Relaxed structures: MnAu2In

In MnAu2In, every Mn atom was replaced by Fe or Co. Each began in the structure of MnAu2In, and the atoms and the lattice relaxed within its symmetry.

MnAu2In (Pmmm), spin-polarized, relaxed in LDA:
{"group": "Pmmm", "cell": {"a": 3.813, "b": 4.133, "c": 4.221}, "sites": [["Au", "1d", 0.5, 0, 0.5], ["Au", "1f", 0.5, 0.5, 0], ["In", "1g", 0, 0.5, 0.5], ["Mn", "1a", 0, 0, 0]]}

MnAu2In (Pmmm), spin-polarized, relaxed in r2SCAN:
{"group": "Pmmm", "cell": {"a": 3.566, "b": 4.475, "c": 4.549}, "sites": [["Au", "1d", 0.5, 0, 0.5], ["Au", "1f", 0.5, 0.5, 0], ["In", "1g", 0, 0.5, 0.5], ["Mn", "1a", 0, 0, 0]]}

FeAu2In (Pmmm), spin-polarized, relaxed in LDA:
{"group": "Pmmm", "cell": {"a": 3.933, "b": 4.03, "c": 4.035}, "sites": [["Au", "1f", 0.5, 0.5, 0], ["Au", "1g", 0, 0.5, 0.5], ["Fe", "1a", 0, 0, 0], ["In", "1d", 0.5, 0, 0.5]]}

CoAu2In (started in Pmmm), spin-polarized, relaxed in LDA:
{"group": "P4/mmm", "cell": {"a": 3.915, "c": 4.04}, "sites": [["Au", "2e", 0, 0.5, 0.5], ["Co", "1a", 0, 0, 0], ["In", "1c", 0.5, 0.5, 0]]}
